Relaxed structures: TaTi3Se8

Biaxial strain was applied to TaTi3Se8 in the (0001) plane. Positive strain is tensile. The atoms and the rest of the lattice relaxed, so that the only stress is the imposed one.

TaTi3Se8 (P-3m1), +1.2% biaxial strain in the (0001) plane, relaxed in PBE+D3(BJ) (VASP):
{"group": "P-3m1", "cell": {"a": 3.514, "c": 23.554}, "sites": [["Se", "2d", "1/3", "2/3", 0.1869], ["Se", "2d", "1/3", "2/3", 0.4346], ["Se", "2d", "1/3", "2/3", 0.6823], ["Se", "2d", "1/3", "2/3", 0.9305], ["Ta", "1a", 0, 0, 0], ["Ti", "1b", 0, 0, 0.5], ["Ti", "2c", 0, 0, 0.2524]]}

TaTi3Se8 (P-3m1), +2.4% biaxial strain in the (0001) plane, relaxed in PBE+D3(BJ) (VASP):
{"group": "P-3m1", "cell": {"a": 3.556, "c": 23.424}, "sites": [["Se", "2d", "1/3", "2/3", 0.1872], ["Se", "2d", "1/3", "2/3", 0.435], ["Se", "2d", "1/3", "2/3", 0.6827], ["Se", "2d", "1/3", "2/3", 0.9308], ["Ta", "1a", 0, 0, 0], ["Ti", "1b", 0, 0, 0.5], ["Ti", "2c", 0, 0, 0.2524]]}

TaTi3Se8 (P-3m1), +3.6% biaxial strain in the (0001) plane, relaxed in PBE+D3(BJ) (VASP):
{"group": "P-3m1", "cell": {"a": 3.598, "c": 23.283}, "sites": [["Se", "2d", "1/3", "2/3", 0.1876], ["Se", "2d", "1/3", "2/3", 0.4353], ["Se", "2d", "1/3", "2/3", 0.6829], ["Se", "2d", "1/3", "2/3", 0.9312], ["Ta", "1a", 0, 0, 0], ["Ti", "1b", 0, 0, 0.5], ["Ti", "2c", 0, 0, 0.2525]]}

TaTi3Se8 (P-3m1), +3.6% biaxial strain in the (0001) plane, other dimensions held, relaxed in PBE+D3(BJ) (VASP):
{"group": "P-3m1", "cell": {"a": 3.598, "c": 23.693}, "sites": [["Se", "2d", "1/3", "2/3", 0.1885], ["Se", "2d", "1/3", "2/3", 0.4362], ["Se", "2d", "1/3", "2/3", 0.6838], ["Se", "2d", "1/3", "2/3", 0.9322], ["Ta", "1a", 0, 0, 0], ["Ti", "1b", 0, 0, 0.5], ["Ti", "2c", 0, 0, 0.2525]]}
